Relaxed structures: InGaS3

Biaxial strain was applied to InGaS3 in the (010) plane. Positive strain is tensile. Indices refer to the conventional cell of the ordered crystal (Cm). The atoms and the rest of the lattice relaxed, so that the only stress is the imposed one.

InGaS3 (Cm), -0.75% biaxial strain in the (010) plane, relaxed in LDA (VASP):
{"group": "Cm", "cell": {"a": 15.422, "b": 3.736, "c": 7.167, "beta": 102.15}, "sites": [["Ga", "2a", 0.163, 0.5, 0.329], ["Ga", "2a", 0.4144, 0.5, 0.207], ["In", "2a", 0.0864, 0, 0.8281], ["In", "2a", 0.3383, 0, 0.7033], ["S", "2a", 0.0007, 0.5, 0.2003], ["S", "2a", 0.169, 0, 0.5583], ["S", "2a", 0.1859, 0, 0.1325], ["S", "2a", 0.3138, 0.5, 0.9237], ["S", "2a", 0.3301, 0.5, 0.4342], ["S", "2a", 0.4984, 0, 0.6835]]}

InGaS3 (Cm), +0.75% biaxial strain in the (010) plane, relaxed in LDA (VASP):
{"group": "Cm", "cell": {"a": 15.655, "b": 3.702, "c": 7.275, "beta": 102.15}, "sites": [["Ga", "2a", 0.1618, 0.5, 0.3304], ["Ga", "2a", 0.4135, 0.5, 0.2065], ["In", "2a", 0.0878, 0, 0.8273], ["In", "2a", 0.3393, 0, 0.7003], ["S", "2a", 0, 0.5, 0.2033], ["S", "2a", 0.1704, 0, 0.56], ["S", "2a", 0.1834, 0, 0.1329], ["S", "2a", 0.3157, 0.5, 0.9227], ["S", "2a", 0.3293, 0.5, 0.4315], ["S", "2a", 0.4988, 0, 0.6852]]}

InGaS3 (Cm), +1.5% biaxial strain in the (010) plane, relaxed in LDA (VASP):
{"group": "Cm", "cell": {"a": 15.772, "b": 3.687, "c": 7.329, "beta": 102.15}, "sites": [["Ga", "2a", 0.1613, 0.5, 0.3311], ["Ga", "2a", 0.413, 0.5, 0.2061], ["In", "2a", 0.0884, 0, 0.827], ["In", "2a", 0.3398, 0, 0.6987], ["S", "2a", 0.171, 0, 0.5607], ["S", "2a", 0.1822, 0, 0.1331], ["S", "2a", 0.3166, 0.5, 0.9221], ["S", "2a", 0.329, 0.5, 0.4303], ["S", "2a", 0.4991, 0, 0.6862], ["S", "2a", 0.4996, 0, 0.2048]]}

InGaS3 (Cm), +1.5% biaxial strain in the (010) plane, other dimensions held, relaxed in LDA (VASP):
{"group": "Cm", "cell": {"a": 15.772, "b": 3.719, "c": 7.329, "beta": 102.15}, "sites": [["Ga", "2a", 0.0868, 0, 0.7938], ["Ga", "2a", 0.3385, 0, 0.6698], ["In", "2a", 0.1604, 0.5, 0.3013], ["In", "2a", 0.4117, 0.5, 0.1743], ["S", "2a", 0.0007, 0.5, 0.7936], ["S", "2a", 0.0008, 0.5, 0.3121], ["S", "2a", 0.1712, 0, 0.5694], ["S", "2a", 0.1828, 0, 0.0785], ["S", "2a", 0.3183, 0.5, 0.8672], ["S", "2a", 0.329, 0.5, 0.44]]}
